Tetragonal Y2Cu8AlGa3 from first principles

Y2Cu8AlGa3 was built from YCu4Al2 (I4/mmm) by replacing 75% of the Al by Ga in an ordered pattern.

How was it computed?
r2SCAN: meta-GGA DFT (VASP), gave the structure
SevenNet-l3i5: machine-learned potential, relaxed for itself

Computing times, on virtual CPUs of a shared Intel Xeon server
Method | k-points | One run
r2SCAN (VASP) | 7×6×6 | 3 min on 16 CPUs
SevenNet-l3i5 | n/a | 1.2 s on 1 CPU
One run is the wall time to compute the 14-atom cell from scratch, at fixed geometry with those k-points, plus any analysis of its bands, orbitals and charges, which differs between methods.

Optical values are for the mean permittivity over polarisations, from direct transitions, broadened by 0.1 eV or more, and lack excitons, local fields and phonons. They have a k-mesh of their own (10×8×8), which can leave them a few per cent off. Free electrons have Gaussian fillings of 0.2 eV here, and an assumed damping of 0.1 eV. In tests on known metals, the reflectance of orange or red light was typically 5 points off, but up to 30 in coloured ones such as copper and gold. In tests on known crystals, the index and extinction at 193 nm were typically 0.1 off, and at times 0.6. The density of states is a broadened average over interpolated bands, and can be 20% or more from the value at the Fermi level itself.

What does the calculation predict?
Property | r2SCAN | SevenNet-l3i5
Formation energy (eV/atom) | −0.318 | −0.298
Volume per atom (Å³) | 14.66 | 15.06
Reflectance at 589 nm (%) | 52.0 | n/a
Refractive index at 589 nm | 3.31 | n/a
Extinction coefficient at 193 nm | 2.03 | n/a
Bulk modulus (GPa) | n/a | 109
Density of states within 0.4 eV of E_F (states/eV per atom) | 0.32 | n/a

It has no band gap in r2SCAN.

What is known of its stability?
At 0 K, SevenNet-l3i5 finds no imaginary vibration in a supercell of 28 atoms. Its r2SCAN energy of mixing from YCu4Al2 and YCu4Ga2 in the I4/mmm structure is −4 meV/atom.

Where are the atoms?
The crystal is tetragonal, P-4m2 (No. 115), with a = 6.372 Å, c = 5.054 Å. Its sites are Ga 1c (1/2, 1/2, 1/2), 1a (0, 0, 0), 1d (0, 0, 1/2); Al 1b (1/2, 1/2, 0); Cu 8l (0.311, 0.190, 0.246); Y 2g (0, 1/2, 0.253).